Relaxed structures: HfNb5C3N3

One point defect at a time was put into HfNb5C3N3: C vacancy (site 3 of 3); N vacancy (site 1 of 3); C-on-N antisite (site 2 of 3). The perfect cell has 48 atoms. Its lattice was held, and the atoms relaxed.

A neutral C vacancy (site 3 of 3) in HfNb5C3N3 (P3m1), 48-atom cell, relaxed in r2SCAN:
{"group": "P3m1", "cell": {"a": 6.131, "c": 16.408}, "sites": [["C", "1a", 0, 0, 0.0016], ["C", "1a", 0, 0, 0.8321], ["C", "3d", 0.0004, 0.5002, 0.8312], ["C", "3d", 0.0015, 0.5007, 0.1709], ["C", "3d", 0.5009, 0.0018, 0.9966], ["Hf", "1b", "1/3", "2/3", 0.0829], ["Hf", "3d", 0.3381, 0.1691, 0.0801], ["N", "1a", 0, 0, 0.3328], ["N", "1a", 0, 0, 0.4998], ["N", "1a", 0, 0, 0.6651], ["N", "3d", 0.001, 0.5005, 0.3357], ["N", "3d", 0.5, 0.0001, 0.6652], ["N", "3d", 0.5006, 0.0011, 0.5003], ["Nb", "1b", "1/3", "2/3", 0.4171], ["Nb", "1b", "1/3", "2/3", 0.7535], ["Nb", "1c", "2/3", "1/3", 0.2443], ["Nb", "1c", "2/3", "1/3", 0.5847], ["Nb", "1c", "2/3", "1/3", 0.9169], ["Nb", "3d", 0.1661, 0.3323, 0.9173], ["Nb", "3d", 0.1667, 0.3334, 0.5842], ["Nb", "3d", 0.1688, 0.3375, 0.2484], ["Nb", "3d", 0.3317, 0.1658, 0.7537], ["Nb", "3d", 0.3332, 0.1666, 0.4156]]}

A neutral C vacancy (site 3 of 3) in HfNb5C3N3 (P3m1), 48-atom cell, relaxed in PBEsol:
{"group": "P3m1", "cell": {"a": 6.1, "c": 16.234}, "sites": [["C", "1a", 0, 0, 0.0009], ["C", "1a", 0, 0, 0.8318], ["C", "3d", 0.0005, 0.5003, 0.831], ["C", "3d", 0.0012, 0.5006, 0.1715], ["C", "3d", 0.5009, 0.0017, 0.9963], ["Hf", "1b", "1/3", "2/3", 0.0831], ["Hf", "3d", 0.3377, 0.1689, 0.0804], ["N", "1a", 0, 0, 0.3329], ["N", "1a", 0, 0, 0.4998], ["N", "1a", 0, 0, 0.6648], ["N", "3d", 0.0014, 0.5007, 0.3362], ["N", "3d", 0.5001, 0.0001, 0.6649], ["N", "3d", 0.5006, 0.0013, 0.5004], ["Nb", "1b", "1/3", "2/3", 0.4175], ["Nb", "1b", "1/3", "2/3", 0.7526], ["Nb", "1c", "2/3", "1/3", 0.2453], ["Nb", "1c", "2/3", "1/3", 0.5844], ["Nb", "1c", "2/3", "1/3", 0.9166], ["Nb", "3d", 0.1662, 0.3323, 0.9169], ["Nb", "3d", 0.1667, 0.3334, 0.584], ["Nb", "3d", 0.1687, 0.3373, 0.2495], ["Nb", "3d", 0.332, 0.166, 0.7528], ["Nb", "3d", 0.3332, 0.1666, 0.4158]]}

A neutral N vacancy (site 1 of 3) in HfNb5C3N3 (P3m1), 48-atom cell, relaxed in r2SCAN:
{"group": "P3m1", "cell": {"a": 6.131, "c": 16.408}, "sites": [["C", "1a", 0, 0, 0.1725], ["C", "1a", 0, 0, 0.83], ["C", "1a", 0, 0, 0.996], ["C", "3d", 0.0002, 0.5001, 0.1718], ["C", "3d", 0.5, 0.0001, 0.9961], ["C", "3d", 0.5002, 0.0004, 0.8301], ["Hf", "1b", "1/3", "2/3", 0.0832], ["Hf", "3d", 0.3335, 0.1668, 0.0829], ["N", "1a", 0, 0, 0.3409], ["N", "1a", 0, 0, 0.6606], ["N", "3d", 0.0001, 0.5001, 0.5004], ["N", "3d", 0.0042, 0.5021, 0.3366], ["N", "3d", 0.5021, 0.0042, 0.6648], ["Nb", "1b", "1/3", "2/3", 0.4172], ["Nb", "1b", "1/3", "2/3", 0.7522], ["Nb", "1c", "2/3", "1/3", 0.2477], ["Nb", "1c", "2/3", "1/3", 0.5836], ["Nb", "1c", "2/3", "1/3", 0.9162], ["Nb", "3d", 0.1664, 0.3328, 0.2478], ["Nb", "3d", 0.1672, 0.3344, 0.9162], ["Nb", "3d", 0.1697, 0.3393, 0.5821], ["Nb", "3d", 0.3322, 0.1661, 0.7524], ["Nb", "3d", 0.3395, 0.1697, 0.4185]]}

A neutral N vacancy (site 1 of 3) in HfNb5C3N3 (P3m1), 48-atom cell, relaxed in PBEsol:
{"group": "P3m1", "cell": {"a": 6.1, "c": 16.234}, "sites": [["C", "1a", 0, 0, 0.173], ["C", "1a", 0, 0, 0.8298], ["C", "1a", 0, 0, 0.9958], ["C", "3d", 0.0002, 0.5001, 0.1724], ["C", "3d", 0.5, 0, 0.9958], ["C", "3d", 0.5002, 0.0004, 0.8298], ["Hf", "1b", "1/3", "2/3", 0.0832], ["Hf", "3d", 0.3335, 0.1667, 0.0829], ["N", "1a", 0, 0, 0.3415], ["N", "1a", 0, 0, 0.6601], ["N", "3d", 0.0001, 0.5, 0.5004], ["N", "3d", 0.004, 0.502, 0.3368], ["N", "3d", 0.5021, 0.0042, 0.6647], ["Nb", "1b", "1/3", "2/3", 0.4176], ["Nb", "1b", "1/3", "2/3", 0.7513], ["Nb", "1c", "2/3", "1/3", 0.2489], ["Nb", "1c", "2/3", "1/3", 0.5832], ["Nb", "1c", "2/3", "1/3", 0.9158], ["Nb", "3d", 0.1663, 0.3327, 0.249], ["Nb", "3d", 0.1672, 0.3343, 0.9158], ["Nb", "3d", 0.1696, 0.3392, 0.5822], ["Nb", "3d", 0.3321, 0.166, 0.7513], ["Nb", "3d", 0.3392, 0.1696, 0.4186]]}

A neutral C-on-N antisite (site 2 of 3) in HfNb5C3N3 (P3m1), 48-atom cell, relaxed in r2SCAN:
{"group": "P3m1", "cell": {"a": 6.131, "c": 16.408}, "sites": [["C", "1a", 0, 0, 0.1711], ["C", "1a", 0, 0, 0.6657], ["C", "1a", 0, 0, 0.8311], ["C", "1a", 0, 0, 0.9961], ["C", "3d", 0.0001, 0.5, 0.1711], ["C", "3d", 0.0016, 0.5008, 0.831], ["C", "3d", 0.5001, 0.0001, 0.9957], ["Hf", "1b", "1/3", "2/3", 0.082], ["Hf", "3d", 0.3333, 0.1667, 0.0821], ["N", "1a", 0, 0, 0.3361], ["N", "1a", 0, 0, 0.5], ["N", "3d", 0.0003, 0.5002, 0.3362], ["N", "3d", 0.5002, 0.0004, 0.6653], ["N", "3d", 0.5009, 0.0019, 0.5003], ["Nb", "1b", "1/3", "2/3", 0.417], ["Nb", "1b", "1/3", "2/3", 0.7544], ["Nb", "1c", "2/3", "1/3", 0.2464], ["Nb", "1c", "2/3", "1/3", 0.5844], ["Nb", "1c", "2/3", "1/3", 0.9166], ["Nb", "3d", 0.1662, 0.3324, 0.5857], ["Nb", "3d", 0.1662, 0.3324, 0.9164], ["Nb", "3d", 0.1667, 0.3333, 0.2465], ["Nb", "3d", 0.3332, 0.1666, 0.7528], ["Nb", "3d", 0.3337, 0.1668, 0.4166]]}

A neutral C-on-N antisite (site 2 of 3) in HfNb5C3N3 (P3m1), 48-atom cell, relaxed in PBEsol:
{"group": "P3m1", "cell": {"a": 6.1, "c": 16.234}, "sites": [["C", "1a", 0, 0, 0.1716], ["C", "1a", 0, 0, 0.6655], ["C", "1a", 0, 0, 0.8309], ["C", "1a", 0, 0, 0.9959], ["C", "3d", 0.0001, 0.5, 0.1715], ["C", "3d", 0.0015, 0.5007, 0.8309], ["C", "3d", 0.5, 0.0001, 0.9955], ["Hf", "1b", "1/3", "2/3", 0.0819], ["Hf", "3d", 0.3333, 0.1667, 0.082], ["N", "1a", 0, 0, 0.3365], ["N", "1a", 0, 0, 0.5], ["N", "3d", 0.0003, 0.5002, 0.3366], ["N", "3d", 0.5002, 0.0004, 0.665], ["N", "3d", 0.5009, 0.0018, 0.5002], ["Nb", "1b", "1/3", "2/3", 0.4172], ["Nb", "1b", "1/3", "2/3", 0.7534], ["Nb", "1c", "2/3", "1/3", 0.2474], ["Nb", "1c", "2/3", "1/3", 0.5843], ["Nb", "1c", "2/3", "1/3", 0.9164], ["Nb", "3d", 0.1663, 0.3326, 0.9162], ["Nb", "3d", 0.1663, 0.3327, 0.5853], ["Nb", "3d", 0.1667, 0.3333, 0.2475], ["Nb", "3d", 0.3336, 0.1668, 0.7521], ["Nb", "3d", 0.3336, 0.1668, 0.4168]]}
